Relaxed structures: TaRhCu2

In TaRhCu2, every Cu atom was replaced by Ni or Ru. Each began in the structure of TaRhCu2, and the atoms and the lattice relaxed within its symmetry.

TaRhCu2 (I-4m2), relaxed in MS1 (VASP):
{"group": "I-4m2", "cell": {"a": 3.744, "c": 7.64}, "sites": [["Cu", "2b", 0, 0, 0.5], ["Cu", "2c", 0, 0.5, 0.25], ["Rh", "2d", 0, 0.5, 0.75], ["Ta", "2a", 0, 0, 0]]}

TaRhNi2 (I-4m2), relaxed in r2SCAN (our DFT code):
{"group": "I-4m2", "cell": {"a": 3.712, "c": 7.523}, "sites": [["Ni", "2b", 0, 0, 0.5], ["Ni", "2c", 0, 0.5, 0.25], ["Rh", "2d", 0, 0.5, 0.75], ["Ta", "2a", 0, 0, 0]]}

TaRhNi2 (I-4m2), relaxed in MS1 (VASP):
{"group": "I-4m2", "cell": {"a": 3.692, "c": 7.532}, "sites": [["Ni", "2b", 0, 0, 0.5], ["Ni", "2c", 0, 0.5, 0.25], ["Rh", "2d", 0, 0.5, 0.75], ["Ta", "2a", 0, 0, 0]]}

TaRhRu2 (I-4m2), relaxed in r2SCAN (our DFT code):
{"group": "I-4m2", "cell": {"a": 3.882, "c": 7.71}, "sites": [["Rh", "2d", 0, 0.5, 0.75], ["Ru", "2b", 0, 0, 0.5], ["Ru", "2c", 0, 0.5, 0.25], ["Ta", "2a", 0, 0, 0]]}

TaRhRu2 (I-4m2), relaxed in MS1 (VASP):
{"group": "I-4m2", "cell": {"a": 3.871, "c": 7.692}, "sites": [["Rh", "2d", 0, 0.5, 0.75], ["Ru", "2b", 0, 0, 0.5], ["Ru", "2c", 0, 0.5, 0.25], ["Ta", "2a", 0, 0, 0]]}

TaRhRu2 (I-4m2), held on the lattice of TaRhCu2, relaxed in PBEsol (our DFT code):
{"group": "I-4m2", "cell": {"a": 3.74, "c": 7.647}, "sites": [["Rh", "2d", 0, 0.5, 0.75], ["Ru", "2b", 0, 0, 0.5], ["Ru", "2c", 0, 0.5, 0.25], ["Ta", "2a", 0, 0, 0]]}

TaRhRu2 (I-4m2), held on the lattice of TaRhCu2, relaxed in r2SCAN (our DFT code):
{"group": "I-4m2", "cell": {"a": 3.761, "c": 7.662}, "sites": [["Rh", "2d", 0, 0.5, 0.75], ["Ru", "2b", 0, 0, 0.5], ["Ru", "2c", 0, 0.5, 0.25], ["Ta", "2a", 0, 0, 0]]}

TaRhRu2 (I-4m2), held on the lattice of TaRhCu2, relaxed in MS1 (VASP):
{"group": "I-4m2", "cell": {"a": 3.744, "c": 7.64}, "sites": [["Rh", "2d", 0, 0.5, 0.75], ["Ru", "2b", 0, 0, 0.5], ["Ru", "2c", 0, 0.5, 0.25], ["Ta", "2a", 0, 0, 0]]}
